Computed properties of ScMn5 (F-43m)

ScMn5 was built from ScCu5 (F-43m) by replacing Cu by Mn.

Method
We optimised the atoms and lattice with plane-wave r2SCAN in our DFT code, keeping the symmetry. For comparison we relaxed it with the hybrid HSE06 (our DFT code) and PBEsol (our DFT code).

Computing times, on virtual CPUs of a shared AMD EPYC server
Method | k-points | One run
r2SCAN (our DFT code) | 10×10×10 | 2 min on 1 CPU
PBEsol (our DFT code) | 10×10×10 | 42 s on 1 CPU
TPSS (VASP) | 10×10×10 | not given
r2SCAN-L (VASP) | 10×10×10 | not given
HSE06 (our DFT code) | 8×8×8 | 65 s on 16 CPUs
PBEsol+DMFT (w2dynamics) | 14×14×14 | not given
One run is the wall time to compute the 6-atom cell from scratch, at fixed geometry with those k-points, plus any analysis of its bands, orbitals and charges, which differs between methods. DMFT's k-points and times are for primitive cells, which can have fewer atoms, and one run covers its bands and all the iterations of its loop.

r2SCAN tends to overstate a metal's moments. The formation energy's elemental references include antiferromagnetic fcc Mn. HSE06 tends to make a metal's bands too wide and its moments too large, so a GGA is often nearer to measurement. Bulk ScMn5 was computed with parallel spins. At its relaxed geometry under PBEsol, the lower of two antiparallel starts ends about 105 meV per magnetic atom lower, so the moment, gap and stability given are not the ground state's. That test may not hold for r2SCAN, which finds much larger moments.

Structure
The crystal is cubic (F-43m). Its primitive cell in JSON:
{"lattice_angstrom": [[0.0, 3.6951, 3.6951], [3.6951, 0.0, 3.6951], [3.6951, 3.6951, 0.0]], "species": ["Sc", "Mn", "Mn", "Mn", "Mn", "Mn"], "fractional": [[0.0, 0.0, 0.0], [0.75, 0.75, 0.75], [0.3735, 0.8796, 0.3735], [0.3735, 0.3735, 0.8796], [0.3735, 0.3735, 0.3735], [0.8796, 0.3735, 0.3735]]}

Properties
Property | Method and value
Formation energy (eV/atom) | PBEsol gives 0.013
Spin moment per atom (μB) | HSE06 gives 3.34, PBEsol gives 0.48
Volume per atom (Å³) | PBEsol gives 12.25
Bulk modulus (GPa) | PBEsol gives 192

The machine-learned potential PET-OMat-S disagrees on the bulk modulus, giving 134 GPa. Dynamical mean-field theory (PBEsol+DMFT in w2dynamics; U = 6 eV and J = 0.76 eV on Mn d) describes the paramagnet at 600 K. Such results depend on U and J. The paramagnet is a bad metal, in which d electrons of Mn scatter too strongly to form quasiparticles, so it has no mass enhancement. It has unscreened d moments of up to 3.8 μB.

Stability
At 0 K, r2SCAN finds it unstable in this magnetic order, though PBEsol finds no imaginary vibration at the zone centre. In r2SCAN it is unstable against its elements.